Relaxed structures: Ni4CuAl5

Films of Ni4CuAl5 were cut with (110) or (101) faces. Each has the bulk's composition, and bare surfaces. Indices refer to the conventional cell of the ordered crystal (P4/mmm). On the cubic axes of the simpler crystal in which Ni and Cu aren't told apart, (110) is of the type {110} and (101) is of the type {510}. The in-plane lattice was held at the bulk's, and all atoms relaxed.

Ni4CuAl5 (P4/mmm), relaxed in r2SCAN:
{"group": "P4/mmm", "cell": {"a": 2.892, "c": 14.282}, "sites": [["Al", "1d", 0.5, 0.5, 0.5], ["Al", "2h", 0.5, 0.5, 0.1065], ["Al", "2h", 0.5, 0.5, 0.3027], ["Cu", "1a", 0, 0, 0], ["Ni", "2g", 0, 0, 0.203], ["Ni", "2g", 0, 0, 0.4012]]}

Ni4CuAl5 (P4/mmm), relaxed in PBEsol:
{"group": "P4/mmm", "cell": {"a": 2.89, "c": 14.281}, "sites": [["Al", "1d", 0.5, 0.5, 0.5], ["Al", "2h", 0.5, 0.5, 0.1065], ["Al", "2h", 0.5, 0.5, 0.3027], ["Cu", "1a", 0, 0, 0], ["Ni", "2g", 0, 0, 0.2029], ["Ni", "2g", 0, 0, 0.4011]]}

The (110) surface of Ni4CuAl5 (P4/mmm), 8.2 Å film, relaxed in r2SCAN:
40
Lattice="14.2823 0 0 0 4.0899 0 0 0 19.1309" pbc="T T F"
Al 1.513 0 6.403
Al 4.32 0 6.445
Al 7.141 0 6.448
Al 9.962 0 6.445
Al 12.769 0 6.403
Cu 0 2.045 6.465
Ni 2.913 2.045 6.607
Ni 5.734 2.045 6.631
Ni 8.549 2.045 6.631
Ni 11.369 2.045 6.607
Al 1.49 2.045 8.508
Al 4.303 2.045 8.544
Al 7.141 2.045 8.55
Al 9.98 2.045 8.544
Al 12.793 2.045 8.508
Cu 0 0 8.551
Ni 2.871 0 8.57
Ni 5.722 0 8.571
Ni 8.56 0 8.571
Ni 11.412 0 8.57
Al 1.49 0 10.623
Al 4.303 0 10.587
Al 7.141 0 10.581
Al 9.98 0 10.587
Al 12.793 0 10.623
Cu 0 2.045 10.579
Ni 2.871 2.045 10.561
Ni 5.722 2.045 10.56
Ni 8.56 2.045 10.56
Ni 11.412 2.045 10.561
Ni 2.913 0 12.524
Ni 5.734 0 12.5
Ni 8.549 0 12.5
Ni 11.369 0 12.524
Cu 0 0 12.666
Al 1.513 2.045 12.728
Al 4.32 2.045 12.686
Al 7.141 2.045 12.683
Al 9.962 2.045 12.686
Al 12.769 2.045 12.728

The (110) surface of Ni4CuAl5 (P4/mmm), 8.2 Å film, relaxed in PBEsol:
40
Lattice="14.2808 0 0 0 4.0871 0 0 0 19.1309" pbc="T T F"
Al 1.513 0 6.391
Al 4.321 0 6.439
Al 7.14 0 6.443
Al 9.96 0 6.439
Al 12.768 0 6.391
Cu 0 2.044 6.47
Ni 2.912 2.044 6.609
Ni 5.732 2.044 6.634
Ni 8.549 2.044 6.634
Ni 11.369 2.044 6.609
Cu 0 0 8.543
Al 1.487 2.044 8.512
Al 4.301 2.044 8.549
Al 9.98 2.044 8.549
Al 12.793 2.044 8.512
Ni 2.866 0 8.565
Ni 5.72 0 8.568
Ni 8.561 0 8.568
Ni 11.415 0 8.565
Al 7.14 2.044 8.553
Al 1.487 0 10.619
Al 4.301 0 10.582
Al 7.14 0 10.578
Al 9.98 0 10.582
Al 12.793 0 10.619
Cu 0 2.044 10.588
Ni 2.866 2.044 10.566
Ni 5.72 2.044 10.563
Ni 8.561 2.044 10.563
Ni 11.415 2.044 10.566
Ni 2.912 0 12.521
Ni 5.732 0 12.497
Ni 8.549 0 12.497
Ni 11.369 0 12.521
Cu 0 0 12.661
Al 1.513 2.044 12.74
Al 4.321 2.044 12.692
Al 7.14 2.044 12.688
Al 9.96 2.044 12.692
Al 12.768 2.044 12.74

The (101) surface of Ni4CuAl5 (P4/mmm), 8.5 Å film, relaxed in r2SCAN:
30
Lattice="14.5721 0 0 0 2.892 0 0 0 20.9376" pbc="T T F"
Al 1.086 1.446 6.468
Ni 8.55 0 6.747
Al 3.949 1.446 7.147
Ni 11.11 0 7.217
Cu 13.836 0 7.4
Al 6.817 1.446 7.569
Ni 2.258 0 8.098
Al 9.546 1.446 8.318
Ni 5.12 0 8.701
Al 12.249 1.446 8.719
Al 0.551 1.446 9.218
Ni 7.814 0 9.411
Al 3.356 1.446 9.851
Ni 10.661 0 10.031
Cu 13.425 0 10.469
Al 6.139 1.446 10.469
Ni 1.618 0 10.907
Al 8.922 1.446 11.087
Ni 4.465 0 11.526
Al 11.727 1.446 11.719
Ni 7.158 0 12.236
Al 0.03 1.446 12.218
Al 2.733 1.446 12.62
Ni 10.021 0 12.839
Al 5.462 1.446 13.369
Cu 13.015 0 13.538
Ni 1.169 0 13.72
Al 8.329 1.446 13.79
Ni 3.728 0 14.191
Al 11.192 1.446 14.47

The (101) surface of Ni4CuAl5 (P4/mmm), 8.5 Å film, relaxed in PBEsol:
30
Lattice="14.5703 0 0 0 2.89 0 0 0 20.9376" pbc="T T F"
Al 1.091 1.445 6.467
Ni 8.553 0 6.758
Al 3.953 1.445 7.134
Ni 11.104 0 7.221
Cu 13.822 0 7.379
Al 6.81 1.445 7.563
Ni 2.263 0 8.111
Al 9.546 1.445 8.329
Ni 5.114 0 8.71
Al 12.251 1.445 8.715
Al 0.544 1.445 9.209
Ni 7.806 0 9.412
Al 3.355 1.445 9.854
Ni 10.674 0 10.04
Cu 13.424 0 10.469
Al 6.138 1.445 10.469
Ni 1.603 0 10.898
Al 8.922 1.445 11.084
Ni 4.471 0 11.526
Al 11.733 1.445 11.729
Ni 7.163 0 12.228
Al 0.026 1.445 12.223
Al 2.731 1.445 12.609
Ni 10.014 0 12.827
Al 5.467 1.445 13.375
Cu 13.025 0 13.559
Ni 1.173 0 13.717
Al 8.324 1.445 13.804
Ni 3.724 0 14.18
Al 11.186 1.445 14.471
